Crystal record: CaBSiN (P4/nmm)

CaBSiN was derived from CaBSnN (P4/nmm; itself made from LaNiBN by substitution) by replacing Sn by Si.

The geometry is from PBEsol (Quantum ESPRESSO, 60 Ry cutoff) under symmetry constraints. Values from the machine-learned potential PET-OMAD-S follow a separate relaxation.

Computing times, on virtual CPUs of a shared server
Method | k-points | One run
PBEsol (Quantum ESPRESSO) | 10×10×5 | 1.9 min on 4 CPUs
PET-OMAD-S | n/a | 1 s on 1 CPU
One run is the wall time to compute the 8-atom cell from scratch, at fixed geometry with those k-points, plus any analysis of its bands, orbitals and charges, which differs between methods.

A machine-learned potential finds that this structure, once disturbed, distorts and gains at least 77 meV per atom. The density of states is a broadened average over interpolated bands, and can be 20% or more from the value at the Fermi level itself.

The crystal is tetragonal (P4/nmm). Its primitive cell in POSCAR format:
CaBSiN
1.0
3.5608 0 0
0 3.5608 0
0 0 7.8717
B N Ca Si
2 2 2 2
Direct
0.5 0 0.67
0 0.5 0.33
0 0.5 0.1511
0.5 0 0.8489
0.5 0 0.1476
0 0.5 0.8524
0.5 0.5 0.5
0 0 0.5

Formation energy (eV/atom): PBEsol gives −0.658, PET-OMAD-S gives −0.665
Volume per atom (Å³): PBEsol gives 12.48, PET-OMAD-S gives 12.49
Density of states at E_F (states/eV per atom): PBEsol gives 0.19

It has no band gap in PBEsol.

At 0 K, PET-OMAD-S finds almost no stiffness against one strain.